Relaxed structures: W2S3Te

A uniaxial stress strained W2S3Te along [1-100]. Positive strain is tensile. The atoms and the rest of the lattice relaxed, so that the only stress is the imposed one.

W2S3Te (P3m1), -1% uniaxial strain along [1-100], relaxed in rev-vdW-DF2 (VASP):
{"group": "Cm", "cell": {"a": 5.582, "b": 3.262, "c": 12.839, "beta": 90.0}, "sites": [["S", "2a", 0.0011, 0, 0.1127], ["S", "2a", 0.1657, 0.5, 0.636], ["S", "2a", 0.1657, 0.5, 0.878], ["Te", "2a", 0.0009, 0, 0.3848], ["W", "2a", 0.1667, 0.5, 0.2316], ["W", "2a", 0.4998, 0.5, 0.7569]]}

W2S3Te (P3m1), -0.5% uniaxial strain along [1-100], relaxed in rev-vdW-DF2 (VASP):
{"group": "Cm", "cell": {"a": 5.611, "b": 3.259, "c": 12.827, "beta": 90.0}, "sites": [["S", "2a", 0.0006, 0, 0.8872], ["S", "2a", 0.1661, 0.5, 0.1221], ["S", "2a", 0.1662, 0.5, 0.3639], ["Te", "2a", 0.0005, 0, 0.6153], ["W", "2a", 0.1668, 0.5, 0.7684], ["W", "2a", 0.4998, 0.5, 0.2431]]}

W2S3Te (P3m1), +0.5% uniaxial strain along [1-100], relaxed in rev-vdW-DF2 (VASP):
{"group": "Cm", "cell": {"a": 5.667, "b": 3.253, "c": 12.806, "beta": 90.01}, "sites": [["S", "2a", 0.0007, 0, 0.113], ["S", "2a", 0.3326, 0, 0.6362], ["S", "2a", 0.3327, 0, 0.8778], ["Te", "2a", 0.0007, 0, 0.3844], ["W", "2a", 0.3336, 0, 0.2316], ["W", "2a", 0.4996, 0.5, 0.757]]}

W2S3Te (P3m1), +1% uniaxial strain along [1-100], relaxed in rev-vdW-DF2 (VASP):
{"group": "Cm", "cell": {"a": 5.695, "b": 3.25, "c": 12.794, "beta": 90.0}, "sites": [["S", "2a", 0.0013, 0, 0.8869], ["S", "2a", 0.3322, 0, 0.1222], ["S", "2a", 0.3322, 0, 0.3637], ["Te", "2a", 0.001, 0, 0.6156], ["W", "2a", 0.3337, 0, 0.7684], ["W", "2a", 0.4995, 0.5, 0.2431]]}

W2S3Te (P3m1), +1% uniaxial strain along [1-100], other dimensions held, relaxed in rev-vdW-DF2 (VASP):
{"group": "Cm", "cell": {"a": 5.695, "b": 3.256, "c": 12.82, "beta": 90.0}, "sites": [["S", "2a", 0.0011, 0, 0.8866], ["S", "2a", 0.3323, 0, 0.3634], ["S", "2a", 0.3324, 0, 0.1226], ["Te", "2a", 0.001, 0, 0.6159], ["W", "2a", 0.3337, 0, 0.7684], ["W", "2a", 0.4995, 0.5, 0.2431]]}
